Relaxed structures: PbFe2SnO6

In PbFe2SnO6, every Sn atom was replaced by Ti, Zr or Hf. Each began in the structure of PbFe2SnO6, and the atoms and the lattice relaxed within its symmetry.

PbFe2TiO6 (R3), spin-polarized, relaxed in PBE (VASP):
{"group": "R3", "cell": {"a": 5.331, "c": 14.276}, "sites": [["Fe", "3a", 0, 0, 0.2148], ["Fe", "3a", 0, 0, 0.7239], ["O", "9b", 0.0013, 0.6716, 0.7913], ["O", "9b", 0.1221, 0.3568, 0.2808], ["Pb", "3a", 0, 0, 0.9852], ["Ti", "3a", 0, 0, 0.5138]]}

PbFe2TiO6 (R3), held on the lattice of PbFe2SnO6, spin-polarized, relaxed in PBE (VASP):
{"group": "R3", "cell": {"a": 5.46, "c": 14.399}, "sites": [["Fe", "3a", 0, 0, 0.275], ["Fe", "3a", 0, 0, 0.7798], ["O", "9b", 0.0032, 0.6577, 0.8763], ["O", "9b", 0.0255, 0.4493, 0.0545], ["Pb", "3a", 0, 0, 0.0116], ["Ti", "3a", 0, 0, 0.4873]]}
